Crystal record: AgAuCdSiS4 (I-4)

This crystal was derived from AgCuCdSiS4 (I-4) by replacing Cu by Au.

Structure relaxed by r2SCAN in our DFT code. Relaxed separately: the hybrid HSE06 (our DFT code) and PBEsol (our DFT code).

Computing times, on virtual CPUs of a shared AMD EPYC server
Method | k-points | One run
r2SCAN (our DFT code) | 6×6×6 | 70 s on 1 CPU
PBEsol (our DFT code) | 6×6×6 | 44 s on 1 CPU
mBJ (VASP) | 6×6×6 | not given
HSE06 (our DFT code) | 3×3×3 | 53 s on 1 CPU
Hartree-Fock (our DFT code) | 3×3×3 | 1.9 min on 1 CPU
One run is the wall time to compute the 8-atom cell from scratch, at fixed geometry with those k-points, plus any analysis of its bands, orbitals and charges, which differs between methods. Semilocal runs correct the energies, forces and stresses of HSE06 (our DFT code) and Hartree-Fock (our DFT code) for a coarse k-mesh, and a single run's time leaves them out.

A machine-learned potential finds that this structure, once disturbed, distorts and gains at least 14 meV per atom. The formation energy's elemental references include the S8 molecule. The HSE06 k-mesh is coarse, which can put its gap about 0.05 eV off.

The crystal is tetragonal (I-4). Its primitive cell in POSCAR format:
AgAuCdSiS4
1.0
-2.7838 2.7838 5.6924
2.7838 -2.7838 5.6924
2.7838 2.7838 -5.6924
Si S Au Ag Cd
1 4 1 1 1
Direct
0.75 0.25 0.5
0.4218 0.917 0.0645
0.083 0.1475 0.5049
0.8525 0.3573 0.9355
0.6427 0.5782 0.4951
0.5 0.5 0
0 0 0
0.25 0.75 0.5

At 0 K, r2SCAN finds it unstable, with imaginary vibration at the zone centre (down to 37i cm⁻¹).

Property | r2SCAN | HSE06 | PBEsol
Band gap (eV) | 0.99 | 1.65 | 0.56
Formation energy (eV/atom) | −0.487 | −0.475 | −0.391
Volume per atom (Å³) | 22.06 | 22.23 | 21.41
Harmonic-mean electron mass (m_e) | 0.178 | 0.199 | 0.123
Harmonic-mean hole mass (m_e) | 0.86 | 0.86 | n/a
Highest TO phonon at Γ (cm⁻¹) | 494 | 504 | 486

In r2SCAN the valence edge is mainly S p and Au d. Hartree-Fock typically makes a semiconductor's gap 5.9 eV too wide. Hartree-Fock in our DFT code disagrees on the band gap, giving 7.93 eV. AK13 in the program VASP disagrees on the harmonic-mean hole mass, giving 1.14 m_e.